Crystal record: RuCoPtNi (P4mm)

The starting structure is that of NiPt (P4/mmm), with 1/2 of the Pt replaced by Ru and 1/2 of the Ni replaced by Co in one ordered arrangement.

The DFT code relaxed the cell in PBEsol, with the DFT code's soft PAW datasets, plane waves to 420 eV, Gaussian smearing of 0.1 eV. That geometry also served for r2SCAN. A copy was also relaxed with the machine-learned potential MACE-MPA-0.

Computing times, on virtual CPUs of a shared Intel Xeon (Granite Rapids) server
Method | k-points | One run
PBEsol | 13×13×5 | 85 s on 2 CPUs
r2SCAN | 13×13×5 | 7 min on 1 CPU
MACE-MPA-0 | n/a | under 1 s on 1 CPU
One run is the wall time to compute the 4-atom cell from scratch, at fixed geometry with those k-points, plus any analysis of its bands, orbitals and charges, which differs between methods.

The density of states is a broadened average over interpolated bands, and can be 20% or more from the value at the Fermi level itself. The Fermi velocity is from interpolated bands, which at times puts it 10 to 20% too low. The spins were started parallel, and another order may lie lower.

The crystal is tetragonal (P4mm). Its primitive cell in extended XYZ format, in Å:
4
Lattice="2.6247 0 0 0 2.6247 0 0 0 7.1409" pbc="T T T"
Co 1.312 1.312 1.854
Ni 1.312 1.312 5.298
Ru 0 0 3.544
Pt 0 0 0.015

Property | PBEsol | MACE-MPA-0 | r2SCAN
Formation energy (eV/atom) | 0.032 | 0.034 | n/a
Spin moment per atom (μB) | 0.28 | n/a | 0.34
Volume per atom (Å³) | 12.30 | 12.92 | n/a
Bulk modulus (GPa) | n/a | 221 | n/a
Density of states at E_F (states/eV per atom) | 1.24 | n/a | 0.94
Highest phonon at Γ (cm⁻¹) | 264 | 210 | n/a
Mean Fermi velocity (10⁵ m/s) | 2.9 | n/a | 3.3

It has no band gap in PBEsol, and the states at the Fermi level are mainly Co d, Ni d and Ru d. With 18×18×7 k-points in place of 13×13×5, PBEsol gives a spin moment per atom of 0.22 μB.

At 0 K, PBEsol finds no imaginary vibration at the zone centre. In PBEsol it is unstable against its elements.